Computed properties of Rb3CsAg2Bi2 (Pm)

This crystal was modelled from Rb3NaAg2Bi2 (Pm) by replacing Na by Cs.

Method
PBEsol: plane-wave DFT (VASP), gave the structure
HSE06: hybrid DFT (VASP), at the PBEsol geometry
PET-OMat-S: machine-learned potential, relaxed for itself
r2SCAN: meta-GGA DFT (GPAW), relaxed for itself

Computing times, on virtual CPUs of a shared Intel Xeon server
Method | k-points | One run
PBEsol (VASP) | 4×4×4 | not given
r2SCAN (GPAW) | 4×4×4 | 3.7 min on 8 CPUs
rMS-RPBEl (VASP) | 4×4×4 | not given
HSE06 (VASP) | 2×2×2 | not given
DSH (VASP) | 2×2×2 | not given
PET-OMat-S | n/a | under 1 s on 1 CPU
One run is the wall time to compute the 8-atom cell from scratch, at fixed geometry with those k-points, plus any analysis of its bands, orbitals and charges, which differs between methods. One run of DSH (VASP) leaves out the run for its permittivity.

Spin-orbit coupling is left out of the properties listed below, though the crystal holds Bi.

Structure
Monoclinic, Pm (No. 6), with a = 6.855 Å, b = 6.628 Å, c = 7.200 Å, β = 106.2°
Cs 1b (0.294, 1/2, 0.288)
Rb 1a (0.997, 0, 0.958), 1a (0.342, 0, 0.624), 1b (0.643, 1/2, 0.956)
Ag 2c (0.824, 0.252, 0.457)
Bi 1a (0.569, 0, 0.193), 1b (0.074, 1/2, 0.728)

Properties
Property | PBEsol | HSE06 | PET-OMat-S | r2SCAN
Band gap (eV) | 0.77 | 1.36 | n/a | 1.10
Formation energy (eV/atom) | −0.298 | n/a | −0.312 | n/a
Volume per atom (Å³) | 39.26 | n/a | 43.01 | 40.98
Bulk modulus (GPa) | 15 | n/a | 12 | 15
Harmonic-mean electron mass (m_e) | 0.173 | n/a | n/a | n/a
Shear modulus (GPa) | 6 | n/a | 6 | 6
Debye temperature from elasticity (K) | 106 | n/a | 101 | 105

In PBEsol the gap is nearly direct; the valence edge is mainly Bi p; the conduction edge is mainly Ag d and Bi s. Local-orbital optB88-vdW in the program SIESTA disagrees on the formation energy, giving −0.443 eV/atom.

Stability
At 0 K, PBEsol finds no imaginary vibration at the zone centre.